InGa4N5 (I-4)

This crystal was modelled from InGa4As5 (I-4; itself made from GaAs by substitution) by replacing As by N.

The geometry is from PBEsol (VASP, 520 eV cutoff) under symmetry constraints. Single-point runs followed with the hybrid PBEsol0 (VASP). Values from the machine-learned potential MACE-MPA-0 follow a separate relaxation.

Computing times, on virtual CPUs of a shared server
Method | k-points | One run
PBEsol (VASP) | 5×5×5 | not given
r2SCAN (GPAW) | 5×5×5 | 6.2 min on 6 CPUs
PBEsol0 (VASP) | 3×3×3 | not given
MACE-MPA-0 | n/a | under 1 s on 1 CPU
One run is the wall time to compute the 10-atom cell from scratch, at fixed geometry with those k-points, plus any analysis of its bands, orbitals and charges, which differs between methods.

The crystal is tetragonal (I-4). Its primitive cell in POSCAR format:
InGa4N5
1.0
-3.6258 3.6258 2.2999
3.6258 -3.6258 2.2999
3.6258 3.6258 -2.2999
Ga N In
4 5 1
Direct
0.9025 0.6971 0.5973
0.6947 0.0975 0.7945
0.3029 0.9002 0.2055
0.0998 0.3053 0.4027
0.75 0.25 0.5
0.5588 0.6631 0.6782
0.3369 0.0151 0.8957
0.1194 0.4412 0.1043
0.9849 0.8806 0.3218
0.5 0.5 0

Property | Method and value
Band gap (eV) | PBEsol gives 1.15, PBEsol0 gives 3.06
Formation energy (eV/atom) | PBEsol gives −0.483, MACE-MPA-0 gives −0.397
Volume per atom (Å³) | PBEsol gives 12.09, MACE-MPA-0 gives 12.41
Bulk modulus (GPa) | PBEsol gives 175, MACE-MPA-0 gives 147

In PBEsol the gap is direct; the valence edge is mainly N p; the conduction edge is mainly N s and Ga s.

The measured highest zone-centre phonon is 534 cm⁻¹ (Tabata et al., 1999; on samples of about this composition whose sites are disordered), while PBEsol gives 648 cm⁻¹.

At 0 K, PBEsol finds no imaginary vibration at the zone centre.